Relaxed structures: Ti2TaWN2

Films of Ti2TaWN2 with (110) faces were cut to different thicknesses. Each has the bulk's composition, and bare surfaces. The in-plane lattice was held at the bulk's, and all atoms relaxed.

The (110) surface of Ti2TaWN2 (P4mm), 4.3 Å film, relaxed in PBEsol (VASP):
12
Lattice="7.7508 0 0 0 4.3164 0 0 0 15.1579" pbc="T T F"
N 2.827 0 6.28
N 4.93 2.158 6.295
Ti 0.888 0 6.638
W 4.895 0 6.648
Ta 2.87 2.158 6.597
Ti 6.843 2.158 6.62
Ti 6.843 0 8.538
Ti 0.888 2.158 8.519
W 4.895 2.158 8.51
Ta 2.87 0 8.561
N 4.93 0 8.863
N 2.827 2.158 8.878

The (110) surface of Ti2TaWN2 (P4mm), 6.5 Å film, relaxed in PBEsol (VASP):
18
Lattice="7.7508 0 0 0 4.3164 0 0 0 17.3159" pbc="T T F"
N 2.818 0 6.336
Ti 0.82 0 6.445
N 4.916 2.158 6.368
Ti 6.865 2.158 6.462
Ta 2.823 2.158 6.642
W 4.929 0 6.682
Ta 2.579 0 8.658
N 4.834 0 8.658
Ti 7.016 0 8.658
Ti 0.721 2.158 8.658
N 2.996 2.158 8.658
W 5.265 2.158 8.658
W 4.929 0 10.634
Ta 2.823 2.158 10.674
Ti 0.82 0 10.871
N 4.916 2.158 10.948
Ti 6.865 2.158 10.854
N 2.818 0 10.98

The (110) surface of Ti2TaWN2 (P4mm), 8.6 Å film, relaxed in PBEsol (VASP):
24
Lattice="7.7508 0 0 0 4.3164 0 0 0 19.4738" pbc="T T F"
N 2.801 0 6.292
N 4.885 2.158 6.309
Ti 0.837 0 6.479
Ti 6.829 2.158 6.474
Ta 2.832 2.158 6.64
W 4.829 0 6.709
W 5.217 2.158 8.549
Ti 6.995 0 8.63
Ti 0.743 2.158 8.569
Ta 2.666 0 8.659
N 4.905 0 8.742
N 2.967 2.158 8.675
N 4.905 2.158 10.731
N 2.967 0 10.798
Ta 2.666 2.158 10.815
Ti 6.995 2.158 10.844
Ti 0.743 0 10.905
W 5.217 0 10.925
Ta 2.832 0 12.834
W 4.829 2.158 12.765
Ti 6.829 0 13
Ti 0.837 2.158 12.995
N 4.885 0 13.165
N 2.801 2.158 13.182
